Relaxed structures: CoZnOTe

Biaxial strain was applied to CoZnOTe in the (0001) plane. Positive strain is tensile. Indices refer to the conventional cell of the ordered crystal (R3m). The atoms and the rest of the lattice relaxed, so that the only stress is the imposed one.

CoZnOTe (R3m), -0.5% biaxial strain in the (0001) plane, relaxed in PBE (Quantum ESPRESSO):
{"group": "R3m", "cell": {"a": 3.48, "c": 19.248}, "sites": [["Co", "3a", 0, 0, 0.4746], ["O", "3a", 0, 0, 0.3722], ["Te", "3a", 0, 0, 0.8774], ["Zn", "3a", 0, 0, 0.0258]]}

CoZnOTe (R3m), +0.5% biaxial strain in the (0001) plane, relaxed in PBE (Quantum ESPRESSO):
{"group": "R3m", "cell": {"a": 3.515, "c": 19.059}, "sites": [["Co", "3a", 0, 0, 0.5254], ["O", "3a", 0, 0, 0.6283], ["Te", "3a", 0, 0, 0.1229], ["Zn", "3a", 0, 0, 0.9733]]}

CoZnOTe (R3m), +1% biaxial strain in the (0001) plane, relaxed in PBE (Quantum ESPRESSO):
{"group": "R3m", "cell": {"a": 3.532, "c": 18.967}, "sites": [["Co", "3a", 0, 0, 0.5254], ["O", "3a", 0, 0, 0.6285], ["Te", "3a", 0, 0, 0.1231], ["Zn", "3a", 0, 0, 0.9729]]}

CoZnOTe (R3m), +1% biaxial strain in the (0001) plane, other dimensions held, relaxed in PBE (Quantum ESPRESSO):
{"group": "R3m", "cell": {"a": 3.532, "c": 19.155}, "sites": [["Co", "3a", 0, 0, 0.5253], ["O", "3a", 0, 0, 0.6278], ["Te", "3a", 0, 0, 0.1234], ["Zn", "3a", 0, 0, 0.9736]]}
